Relaxed structures: Al4PAs3

One point defect at a time was put into Al4PAs3: Al vacancy (next to 3 As and 1 P); Al vacancy (next to 2 As and 2 P); As vacancy (site 2 of 2). The perfect cell has 32 atoms. Its lattice was held, and the atoms relaxed.

Al4PAs3 (Amm2), relaxed in PBEsol (GPAW):
{"group": "Amm2", "cell": {"a": 3.985, "b": 7.965, "c": 11.254}, "sites": [["Al", "2b", 0.5, 0, 0.5003], ["Al", "2b", 0.5, 0, 0.9953], ["Al", "4d", 0, 0.2449, 0.7522], ["As", "2a", 0, 0, 0.3746], ["As", "4e", 0.5, 0.2493, 0.1251], ["P", "2a", 0, 0, 0.8753]]}

A neutral Al vacancy (next to 3 As and 1 P) in Al4PAs3 (Amm2), 32-atom cell, spin-polarized, relaxed in PBEsol (GPAW):
31
Lattice="-7.9695 0 0 3.9847 -7.9652 0 0 0 11.2542" pbc="T T T"
Al -5.909 -4.035 0.079
Al -2.06 -4.035 0.079
Al -6.02 -0.018 0.095
Al -1.95 -0.018 0.095
P -3.985 -7.921 1.441
As 0 -3.975 1.395
P -3.985 -0.029 1.386
As -3.985 -4.167 1.639
Al 0 -6.027 2.76
Al -3.985 -1.977 2.798
Al 0 -1.907 2.766
As -2.079 -5.903 4.087
As 2.079 -5.903 4.087
As -5.986 -1.97 4.22
As -1.983 -1.97 4.22
Al -2.03 -7.891 5.556
Al 2.03 -7.891 5.556
Al -1.99 -3.983 5.646
Al 1.99 -3.983 5.646
As 0 -7.916 6.984
P -3.985 -3.979 7.01
P 0 -3.982 7.025
As 0 -0.004 7.053
Al -3.985 -5.919 8.418
Al 0 -5.917 8.426
Al -3.985 -2.012 8.381
Al 0 -2.065 8.454
As -1.997 -5.997 9.86
As 1.997 -5.997 9.86
As -5.945 -2.019 9.873
As -2.024 -2.019 9.873

A neutral Al vacancy (next to 2 As and 2 P) in Al4PAs3 (Amm2), 32-atom cell, spin-polarized, relaxed in PBEsol (GPAW):
{"group": "Cmm2", "cell": {"a": 7.969, "b": 15.93, "c": 11.254}, "sites": [["Al", "2a", 0, 0, 0.0023], ["Al", "2a", 0, 0, 0.4984], ["Al", "2b", 0, 0.5, 0.4978], ["Al", "4e", 0, 0.2499, 0.5067], ["Al", "4e", 0, 0.257, 0.9973], ["Al", "8f", 0.2441, 0.3733, 0.751], ["Al", "8f", 0.2484, 0.121, 0.2445], ["As", "4c", 0.25, 0.25, 0.1236], ["As", "4d", 0.2497, 0, 0.6246], ["As", "4e", 0, 0.1262, 0.3756], ["As", "4e", 0, 0.1276, 0.8732], ["As", "4e", 0, 0.3739, 0.3733], ["As", "4e", 0, 0.3908, 0.8832], ["P", "4c", 0.25, 0.25, 0.6271], ["P", "4d", 0.2432, 0, 0.1231]]}

A neutral As vacancy (site 2 of 2) in Al4PAs3 (Amm2), 32-atom cell, spin-polarized, relaxed in PBEsol (GPAW):
{"group": "Cmm2", "cell": {"a": 7.969, "b": 15.93, "c": 11.254}, "sites": [["Al", "4c", 0.25, 0.25, 0.5021], ["Al", "4c", 0.25, 0.25, 0.9958], ["Al", "4d", 0.2255, 0, 0.5235], ["Al", "4d", 0.2494, 0, 0.0025], ["Al", "4e", 0, 0.1166, 0.7275], ["Al", "4e", 0, 0.123, 0.2475], ["Al", "4e", 0, 0.3713, 0.7486], ["Al", "4e", 0, 0.3816, 0.2549], ["As", "2b", 0, 0.5, 0.6269], ["As", "4e", 0, 0.2538, 0.1261], ["As", "8f", 0.2424, 0.1231, 0.8683], ["As", "8f", 0.2448, 0.1209, 0.3814], ["P", "2a", 0, 0, 0.1236], ["P", "2b", 0, 0.5, 0.1238], ["P", "4e", 0, 0.248, 0.622]]}
